Crystal record: Sr3ZnSb2O9 (P-3m1)

The starting structure is a calculated one, made by putting other elements into a structure from the Materials Project or the Crystallography Open Database and relaxing it with the learned potential PET-OMat.

Structure relaxed by HSE06 in the program VASP. Relaxed separately: r2SCAN (VASP) and the machine-learned potential PET-OMat-S.

Computing times, on virtual CPUs of a shared Intel Xeon server
Method | k-points | One run
HSE06 (VASP) | 2×2×2 | 7.4 min on 6 CPUs
r2SCAN (VASP) | 7×7×5 | 3.9 min on 6 CPUs
HLE17 (VASP) | 7×7×5 | 5.5 min on 4 CPUs
PET-OMat-S | n/a | under 1 s on 1 CPU
One run is the wall time to compute the 15-atom cell from scratch, at fixed geometry with those k-points, plus any analysis of its bands, orbitals and charges, which differs between methods. Semilocal runs correct the energies, forces and stresses of HSE06 (VASP) for a coarse k-mesh, and a single run's time leaves them out.

A machine-learned potential finds that this structure, once disturbed, distorts and gains at least 16 meV per atom. Spin-orbit coupling is left out of the properties listed below, though the crystal holds Sb. The HSE06 k-mesh is coarse, which can put its gap about 0.1 eV off.

The crystal is trigonal (P-3m1). Its primitive cell in fractional coordinates:
a, b, c = 5.654, 5.654, 6.975 Å; α, β, γ = 90°, 90°, 120°
O 0.5 0 0
O 0 0.5 0
O 0.5 0.5 0
O 0.1696 0.8304 0.6765
O 0.8304 0.1696 0.3235
O 0.1696 0.3392 0.6765
O 0.8304 0.6608 0.3235
O 0.6608 0.8304 0.6765
O 0.3392 0.1696 0.3235
Zn 0 0 0.5
Sr 0 0 0
Sr 0.3333 0.6667 0.3518
Sr 0.6667 0.3333 0.6482
Sb 0.3333 0.6667 0.8291
Sb 0.6667 0.3333 0.1709

At 0 K, PET-OMat-S finds it unstable, with imaginary vibration at the zone centre (down to 116i cm⁻¹).

Property | HSE06 | r2SCAN | PET-OMat-S
Band gap (eV) | 2.44 | 1.36 | n/a
Formation energy (eV/atom) | −2.175 | −2.378 | n/a
Volume per atom (Å³) | 12.87 | 12.86 | 13.34
Bulk modulus (GPa) | n/a | n/a | 131

In HSE06 the gap is indirect; the valence edge is mainly O p. Local-orbital LDA in the program SIESTA disagrees on the band gap, giving 0.50 eV. PBEsol in the program VASP disagrees on the band gap, giving 0.63 eV.